MoSeTe (Pmma)

The starting structure is that of MoSe2 (P6_3/mmc), with 1/2 of the Se replaced by Te in one ordered arrangement.

Method
VASP relaxed the cell in PBE+D3(BJ), with PBE PAW potentials (Se, Mo_sv, Te), a 450 eV cutoff, Gaussian smearing of 0.02 eV. That geometry also served for the hybrid HSE06@PBE (GPAW). A copy was also relaxed with the machine-learned potential PET-OMAD-S+D3(BJ).

Computing times, on virtual CPUs of a shared server
Method | k-points | One run
PBE+D3(BJ) (VASP) | 2×7×4 | not given
GLLB-SC (GPAW) | 2×7×4 | 5.2 min on 2 CPUs
HSE06@PBE (GPAW) | 1×4×2 | 1.6 min on 2 CPUs
PET-OMAD-S+D3(BJ) | n/a | under 1 s on 1 CPU
One run is the wall time to compute the 12-atom cell from scratch, at fixed geometry with those k-points, plus any analysis of its bands, orbitals and charges, which differs between methods.

The HSE06@PBE k-mesh misses a band edge, which was reached by a step of 0.08 eV along the PBE+D3(BJ) bands. Spin-orbit coupling is left out of the properties listed below, though the crystal holds Te.

Structure
The crystal is orthorhombic (Pmma). Its primitive cell in extended XYZ format, in Å:
12
Lattice="13.3261 0 0 0 3.3902 0 0 0 5.8482" pbc="T T T"
Se 11.655 1.695 1.073
Se 4.992 1.695 4.775
Se 8.334 1.695 1.073
Se 1.671 1.695 4.775
Mo 9.995 1.695 5.018
Mo 3.332 1.695 0.831
Mo 9.995 0 1.991
Mo 3.332 0 3.857
Te 11.834 0 3.99
Te 5.171 0 1.858
Te 8.155 0 3.99
Te 1.492 0 1.858

Stability
At 0 K, PET-OMAD-S+D3(BJ) finds no imaginary vibration in a supercell of 24 atoms.

Properties
Property | PBE+D3(BJ) | HSE06@PBE | PET-OMAD-S+D3(BJ)
Band gap (eV) | 0.62 | 1.00 | n/a
Formation energy (eV/atom) | −0.463 | n/a | −0.465
Volume per atom (Å³) | 22.02 | n/a | 20.82
Bulk modulus (GPa) | n/a | n/a | 68

In PBE+D3(BJ) the gap is indirect; the valence edge is mainly Mo d; the conduction edge is mainly Mo d.